Relaxed structures: BeZnSe2

One point defect at a time was put into BeZnSe2: Be vacancy (site 2 of 2); Se interstitial; Cu interstitial. The perfect cell has 32 atoms. Its lattice was held, and the atoms relaxed.

BeZnSe2 (Cm), relaxed in r2SCAN:
{"group": "Cm", "cell": {"a": 12.654, "b": 3.815, "c": 6.662, "beta": 99.62}, "sites": [["Be", "2a", 0.2486, 0.5, 0.2479], ["Be", "2a", 0.493, 0, 0.4853], ["Se", "2a", 0.1727, 0.5, 0.5297], ["Se", "2a", 0.1951, 0, 0.075], ["Se", "2a", 0.4288, 0.5, 0.3197], ["Se", "2a", 0.4387, 0, 0.7864], ["Zn", "2a", 0.2436, 0, 0.7354], ["Zn", "2a", 0.4996, 0.5, 0.9993]]}

A neutral Be vacancy (site 2 of 2) in BeZnSe2 (Cm), 32-atom cell, spin-polarized, relaxed in r2SCAN:
31
Lattice="-6.3269 -5.722 0.003 -5.2173 1.9073 -6.5656 7.4366 -1.9073 -6.5717" pbc="T T T"
Se -3.565 -3.814 -11.744
Zn -1.143 -3.868 -11.374
Se -0.495 -1.914 -10.042
Be -4.582 -3.815 -9.76
Be 1.744 -1.913 -9.746
Se -4.047 -5.72 -8.664
Se 2.367 -3.823 -8.662
Se -3.962 -1.898 -8.668
Be -8.083 -3.813 -8.203
Be -1.75 -1.896 -8.157
Se -1.3 -3.776 -7.099
Se 5.038 -1.961 -7.083
Se -7.594 -1.934 -7.048
Se -1.28 0.028 -7.047
Zn -5.215 -5.72 -6.557
Zn 1.054 -3.809 -6.581
Zn -5.204 -1.907 -6.56
Zn 7.39 -1.916 -6.575
Se -4.649 -3.815 -5.167
Se 1.649 -1.908 -5.163
Se -4.659 -0.002 -5.154
Zn -2.22 -3.783 -4.884
Zn 4.079 -1.933 -4.883
Zn -2.241 0.052 -4.788
Se -1.606 -5.722 -3.508
Se -1.597 -1.904 -3.467
Se -7.89 -3.811 -3.437
Be -5.705 -3.81 -3.195
Be 0.628 -1.901 -3.183
Se -5.069 -5.721 -2.093
Be -2.863 -1.918 -1.587

A neutral Be vacancy (site 2 of 2) in BeZnSe2 (Cm), 32-atom cell, spin-polarized, relaxed in PBEsol (doubtful):
31
Lattice="-6.2881 -5.6867 0.0029 -5.1854 1.8956 -6.5234 7.3908 -1.8956 -6.5291" pbc="T T T"
Se -3.549 -3.792 -11.662
Zn -1.14 -3.853 -11.292
Se -0.493 -1.905 -9.974
Be -4.56 -3.823 -9.677
Be 1.728 -1.873 -9.665
Se -3.936 -5.688 -8.608
Se 2.353 -3.795 -8.609
Se -3.939 -1.892 -8.618
Be -8.035 -3.792 -8.153
Be -1.741 -1.887 -8.105
Se -1.294 -3.779 -7.073
Se 5.006 -1.923 -7.059
Se -7.554 -1.923 -6.999
Se -1.278 0.028 -7
Zn -5.172 -5.683 -6.564
Zn 1.049 -3.781 -6.536
Zn -5.172 -1.895 -6.521
Zn 7.346 -1.906 -6.532
Se -4.632 -3.798 -5.136
Se 1.637 -1.886 -5.133
Se -4.637 -0.002 -5.113
Zn -2.212 -3.765 -4.862
Zn 4.057 -1.922 -4.862
Zn -2.23 0.067 -4.754
Se -1.597 -5.687 -3.484
Se -7.865 -3.785 -3.358
Se -1.59 -1.89 -3.446
Be -5.677 -3.784 -3.171
Be 0.623 -1.89 -3.163
Se -5.04 -5.684 -2.084
Be -2.844 -1.904 -1.575

A neutral Se interstitial in BeZnSe2 (Cm), 32-atom cell, relaxed in r2SCAN:
33
Lattice="-6.3269 -5.722 0.003 -5.2173 1.9073 -6.5656 7.4366 -1.9073 -6.5717" pbc="T T T"
Se -3.555 -3.867 -11.722
Zn -1.151 -3.929 -11.414
Se -0.493 -2.024 -10.074
Be -4.624 -3.901 -9.773
Be 1.706 -1.984 -9.733
Se -3.997 -5.806 -8.663
Se -4.013 -2.028 -8.709
Se 2.367 -3.838 -8.63
Be -1.855 -2.332 -8.375
Be -8.105 -3.564 -8.339
Be -1.795 -5.913 -8.179
Se -1.279 -4.122 -7.058
Se 5.064 -1.972 -6.997
Se -7.574 -1.775 -7.044
Se -7.365 -4.692 -6.701
Se -1.252 -1.302 -6.658
Zn -5.158 -1.943 -6.55
Zn -5.186 1.88 -6.559
Zn -5.033 -5.665 -6.475
Zn 1.11 -3.854 -6.541
Se -4.546 -3.758 -5.056
Se 1.683 -1.948 -5.13
Se -4.69 -0.023 -5.145
Zn -2.161 -3.79 -4.792
Zn 4.05 -1.996 -4.781
Zn -2.343 -0.077 -4.658
Se -1.595 -5.767 -3.53
Se -7.926 -3.863 -3.39
Se -1.546 -1.949 -3.331
Be 0.671 -1.946 -3.158
Be -5.695 -3.832 -3.146
Se -5.06 -5.734 -2.097
Be -2.869 -1.87 -1.57

A neutral Se interstitial in BeZnSe2 (Cm), 32-atom cell, relaxed in PBEsol:
33
Lattice="-6.2881 -5.6867 0.0029 -5.1854 1.8956 -6.5234 7.3908 -1.8956 -6.5291" pbc="T T T"
Se -3.535 -3.844 -11.643
Zn -1.144 -3.908 -11.344
Se -0.48 -2.016 -10.009
Be -4.591 -3.874 -9.702
Be 1.701 -1.974 -9.671
Se -3.975 -5.769 -8.612
Se 2.355 -3.817 -8.582
Se -3.982 -2.01 -8.649
Be -8.062 -3.533 -8.297
Be -1.836 -2.319 -8.322
Be -1.794 -5.878 -8.126
Se -1.271 -4.09 -7.015
Se 5.031 -1.957 -6.95
Se -7.528 -1.762 -7.006
Se -7.338 -4.627 -6.634
Se -1.204 -1.302 -6.603
Zn 1.106 -3.832 -6.501
Zn -5.13 -1.945 -6.508
Zn -5.153 1.868 -6.52
Zn -5.028 -5.653 -6.444
Se 1.676 -1.944 -5.089
Se -4.665 -0.03 -5.115
Se -4.526 -3.752 -5.027
Zn -2.151 -3.759 -4.762
Zn 4.03 -1.984 -4.743
Zn -2.33 -0.071 -4.637
Se -1.578 -5.727 -3.506
Se -7.88 -3.836 -3.36
Se -1.533 -1.932 -3.308
Be -5.664 -3.81 -3.126
Be 0.67 -1.936 -3.13
Se -5.034 -5.698 -2.09
Be -2.857 -1.85 -1.567

A neutral Cu interstitial in BeZnSe2 (Cm), 32-atom cell, spin-polarized, relaxed in r2SCAN:
33
Lattice="-6.3269 -5.722 0.003 -5.2173 1.9073 -6.5656 7.4366 -1.9073 -6.5717" pbc="T T T"
Zn 2.229 -0.006 -13.119
Se -3.571 -3.82 -11.715
Zn -1.17 -3.853 -11.356
Se -0.494 -1.917 -10.052
Be 1.727 -1.92 -9.765
Be -4.586 -3.799 -9.745
Se -3.969 -5.746 -8.691
Se 2.357 -3.819 -8.661
Se -3.93 -1.914 -8.634
Be -1.765 -5.879 -8.302
Be -8.082 -3.652 -8.273
Be -1.732 -1.914 -8.176
Se -1.274 -3.973 -7.189
Se -1.249 0.15 -7.187
Se -7.607 -1.893 -6.995
Se 5.038 -1.917 -7.01
Zn -5.186 -5.676 -6.577
Zn 1.106 -3.861 -6.577
Zn -5.206 -1.905 -6.55
Cu -0.842 -1.907 -5.855
Se -4.658 -3.804 -5.151
Se -4.664 -0.007 -5.159
Se 1.624 -1.908 -5.143
Zn -2.247 -3.704 -4.868
Zn -2.252 -0.103 -4.873
Zn 4.094 -1.869 -4.779
Se -1.588 -5.632 -3.518
Se -7.918 -3.894 -3.533
Be -5.708 -3.821 -3.188
Se -1.588 -1.902 -3.25
Be 0.636 -1.904 -3.1
Se -5.063 -5.689 -2.086
Be -2.911 -1.911 -1.476

A neutral Cu interstitial in BeZnSe2 (Cm), 32-atom cell, spin-polarized, relaxed in PBEsol:
33
Lattice="-6.2881 -5.6867 0.0029 -5.1854 1.8956 -6.5234 7.3908 -1.8956 -6.5291" pbc="T T T"
Se -3.563 -3.791 -11.642
Zn -1.175 -3.811 -11.293
Se -0.485 -1.916 -9.963
Be -4.548 -3.774 -9.667
Be 1.715 -1.913 -9.694
Se -3.958 -5.714 -8.631
Se 2.333 -3.796 -8.604
Se -3.9 -1.895 -8.586
Be -1.779 -5.854 -8.244
Be -8.055 -3.622 -8.219
Be -1.713 -1.899 -8.092
Se -1.297 -3.95 -7.132
Se -1.271 0.148 -7.127
Se -7.562 -1.872 -6.967
Se 5.015 -1.92 -6.987
Zn -5.175 -5.663 -6.524
Zn 1.077 -3.812 -6.525
Zn -5.173 -1.893 -6.519
Zn -5.171 1.888 -6.513
Cu -0.75 -1.897 -5.779
Se -4.64 -3.782 -5.12
Se 1.677 -1.896 -5.101
Se -4.639 -0.009 -5.122
Zn -2.237 -3.734 -4.841
Zn -2.237 -0.052 -4.844
Zn 4.125 -1.869 -4.742
Se -1.564 -5.607 -3.468
Se -7.877 -3.844 -3.495
Se -1.589 -1.891 -3.299
Be -5.679 -3.79 -3.165
Be 0.638 -1.895 -3.112
Se -5.044 -5.655 -2.09
Be -2.91 -1.901 -1.495
